Relaxed structures: Na5NpO6

In Na5NpO6, one O atom in 18 (site 1 of 2) was replaced by N, F or Cl. All runs used one cell of 36 atoms, in which the atoms and the lattice relaxed.

N substituting for O (site 1 of 2) in Na5NpO6 (C2/m), 1 in 18, spin-polarized, relaxed in PBEsol:
36
Lattice="-4.9718 4.7396 2.7071 4.9797 4.7323 2.7344 -0.0206 7.7918 -5.445" pbc="T T T"
O -1.463 8.626 -4.271
O 1.406 8.624 -4.26
Na -0.054 9.662 -2.755
Na -1.648 6.798 -2.687
Na 3.243 9.626 -2.746
Na -3.247 9.66 -2.724
Na -1.675 12.522 -2.722
Np 4.951 12.515 -2.711
O 4.947 10.879 -1.56
O -1.435 4.908 -1.183
O 1.431 4.907 -1.177
O -1.455 10.659 -1.209
O 0.008 7.378 -1.141
N 1.36 10.684 -1.119
O -0.016 13.176 -1.133
Np -0.001 5.746 0.002
Na -1.73 8.642 -0.011
Na 1.72 8.607 0.047
Na -4.978 8.659 -0.032
Na -3.313 11.505 -0.02
Np 0.015 11.504 -0.014
O -0.002 4.11 1.148
O 0.005 9.84 1.148
O -1.4 12.33 1.15
O -1.434 6.589 1.179
O 1.439 6.587 1.187
O 1.437 12.381 1.201
O 4.971 6.359 1.591
Na 1.653 4.781 2.706
Na -3.243 7.607 2.707
Na 3.244 7.609 2.729
Na -0.002 7.661 2.686
Na -1.646 10.482 2.704
Na 1.655 10.499 2.717
O -1.44 8.624 4.26
O 1.433 8.629 4.261

N substituting for O (site 1 of 2) in Na5NpO6 (C2/m), 1 in 18, spin-polarized, relaxed in r2SCAN:
36
Lattice="-4.9806 4.7258 2.7153 4.9765 4.7114 2.7328 -0.0209 7.7566 -5.4399" pbc="T T T"
O 1.408 8.592 -4.261
Na -0.065 9.697 -2.809
Na -0.01 3.919 -2.736
Na -1.642 6.768 -2.677
Na 1.638 6.756 -2.71
Na -3.245 9.616 -2.713
Na 3.219 9.593 -2.726
Na -1.686 12.476 -2.706
O -4.996 10.843 -1.576
O 3.499 13.294 -1.529
O -1.446 4.889 -1.175
O 1.428 4.887 -1.171
O -1.48 10.622 -1.167
N 1.435 10.609 -1.183
O 0.001 7.36 -1.122
O 0.01 13.097 -1.135
Np -0.008 5.722 0.014
Na -1.761 8.597 -0.01
Na 1.782 8.551 0.037
Np -0.033 11.471 0.027
Np -0.028 17.183 0.004
O -0.012 9.799 1.13
O -0.013 4.079 1.157
O -1.447 6.565 1.196
O 1.436 6.559 1.205
O -1.464 12.301 1.212
O 1.417 12.326 1.211
Na 1.662 4.749 2.686
Na -3.236 7.581 2.708
Na -0.005 7.6 2.712
Na 3.217 7.572 2.728
Na -1.667 10.438 2.725
Na 1.646 10.453 2.724
O -1.443 8.59 4.25
O 1.436 8.591 4.258
O -0.013 11.062 4.301

F substituting for O (site 1 of 2) in Na5NpO6 (C2/m), 1 in 18, spin-polarized, relaxed in PBEsol:
36
Lattice="-5.0118 4.7374 2.7461 4.9711 4.7125 2.7148 -0.0023 7.7497 -5.4228" pbc="T T T"
O -1.463 8.574 -4.228
O 1.428 8.591 -4.236
Na -0.018 3.885 -2.699
Na -1.641 6.752 -2.693
Na 1.645 6.751 -2.689
Na -3.277 9.623 -2.688
Na -0.029 9.608 -2.727
Np 4.964 12.458 -2.706
O -5.013 10.846 -1.529
F 1.599 10.497 -1.324
O -1.469 4.909 -1.169
O 1.408 4.898 -1.162
O -0.023 7.389 -1.12
O -1.439 10.63 -1.14
O -0.015 13.066 -1.11
Na -3.345 5.742 0.041
Np -0.027 5.739 0.023
Na 3.293 5.742 0.013
Na -1.768 8.602 0.033
Na 1.77 8.553 0.004
Na -1.741 14.312 -0.005
Np -0.068 11.484 0.069
O -0.024 4.095 1.177
O -1.462 6.582 1.206
O 1.409 6.576 1.211
O -0.026 9.843 1.167
O 1.394 12.293 1.198
O -1.528 12.348 1.265
O 4.963 6.346 1.577
Na -1.695 4.737 2.735
Na 1.654 4.749 2.697
Na -0.032 7.642 2.708
Na 3.22 7.582 2.732
Na -3.292 7.609 2.755
O -1.482 8.607 4.274
O 1.395 8.607 4.277

F substituting for O (site 1 of 2) in Na5NpO6 (C2/m), 1 in 18, spin-polarized, relaxed in r2SCAN:
36
Lattice="-5.0062 4.7294 2.7486 4.9583 4.6989 2.7138 -0.0048 7.7184 -5.4006" pbc="T T T"
O -0.005 6.088 -4.253
O -1.464 8.545 -4.205
O 1.424 8.563 -4.213
Na -1.656 6.726 -2.679
Na 1.65 6.724 -2.676
Na -3.261 9.589 -2.657
Na -0.032 9.572 -2.694
Na -1.693 12.44 -2.653
Np 4.949 12.418 -2.685
F 1.61 10.46 -1.327
O -1.47 4.889 -1.161
O 1.403 4.877 -1.154
O -0.007 1.638 -1.132
O -0.026 7.362 -1.114
O -1.458 10.593 -1.139
O -0.019 13.047 -1.097
Na -3.347 5.731 0.039
Np -0.03 5.718 0.03
Na 3.289 5.727 0.01
Na 1.769 8.535 0.009
Na -1.783 8.579 0.033
Na 4.94 8.564 0.019
Na -1.752 14.263 0.017
Np -0.078 11.451 0.088
O -0.026 4.073 1.179
O -1.465 6.558 1.214
O 1.406 6.551 1.219
O -0.033 9.791 1.186
O 1.401 12.26 1.228
O -1.55 12.318 1.295
Na 1.64 4.729 2.711
Na -0.037 7.627 2.71
Na 3.188 7.559 2.737
Na -3.27 7.592 2.762
O -1.491 8.593 4.274
O 1.389 8.592 4.278

Cl substituting for O (site 1 of 2) in Na5NpO6 (C2/m), 1 in 18, spin-polarized, relaxed in PBEsol:
36
Lattice="-5.1106 4.8295 2.7872 4.9956 4.7509 2.713 -0.0207 7.8926 -5.5238" pbc="T T T"
O 1.407 8.736 -4.376
Na -0.214 9.97 -3.036
Na -0.05 4.07 -2.79
Na 1.612 6.926 -2.718
Na -1.58 6.988 -2.672
Na -3.413 9.801 -2.726
O -5.097 11.077 -1.584
O 3.503 13.472 -1.644
Cl 1.696 10.544 -1.474
O -1.516 4.983 -1.161
O 1.361 4.972 -1.152
O -0.049 7.453 -1.076
O -1.541 10.805 -1.13
O -0.072 13.194 -1.133
Na -1.659 14.501 -0.245
Np -0.074 5.799 0.04
Na 3.284 5.798 0.002
Na -1.808 8.725 0.013
Na -3.417 5.863 0.051
Na 1.784 8.537 0.08
Np -0.184 11.65 0.101
O -0.083 4.14 1.194
O 1.379 6.641 1.237
O -1.507 6.665 1.218
O -0.138 10.003 1.201
O 1.297 12.472 1.201
O -1.622 12.532 1.275
Na -0.079 7.869 2.631
Na 1.645 4.904 2.683
Na 3.22 7.652 2.693
Na -1.765 4.808 2.762
Na -3.418 7.743 2.773
O -1.528 8.734 4.273
O 1.337 8.707 4.301
O -0.123 11.206 4.351
Np -0.111 9.564 5.483

Cl substituting for O (site 1 of 2) in Na5NpO6 (C2/m), 1 in 18, spin-polarized, relaxed in r2SCAN:
36
Lattice="-5.1107 4.8297 2.7903 4.9833 4.7404 2.7117 -0.0267 7.8716 -5.5039" pbc="T T T"
O 1.399 8.719 -4.358
Na -0.24 9.95 -3.001
Na -0.047 4.04 -2.783
Na 1.618 6.905 -2.712
Na -1.604 6.98 -2.654
Na -3.408 9.781 -2.689
Na -1.789 12.665 -2.721
O -5.102 11.069 -1.563
O 3.483 13.448 -1.628
Cl 1.696 10.513 -1.481
O -1.518 4.969 -1.153
O 1.351 4.958 -1.14
O -0.054 7.429 -1.069
O -1.571 10.779 -1.137
O -0.077 13.186 -1.124
Na -1.661 14.466 -0.226
Np -0.081 5.785 0.047
Na 3.282 5.791 -0.004
Na -3.427 5.862 0.047
Na -1.832 8.716 0.008
Na 1.781 8.525 0.086
Np -0.199 11.627 0.119
O -0.088 4.129 1.194
O -1.511 6.647 1.223
O 1.371 6.626 1.243
O -0.151 9.957 1.22
O 1.307 12.452 1.231
O -1.646 12.512 1.303
O 4.975 6.377 1.568
Na -0.089 7.876 2.625
Na 1.624 4.903 2.703
Na 3.186 7.636 2.703
Na -3.404 7.738 2.79
O -1.54 8.733 4.27
O 1.328 8.705 4.299
Np -0.123 9.56 5.482
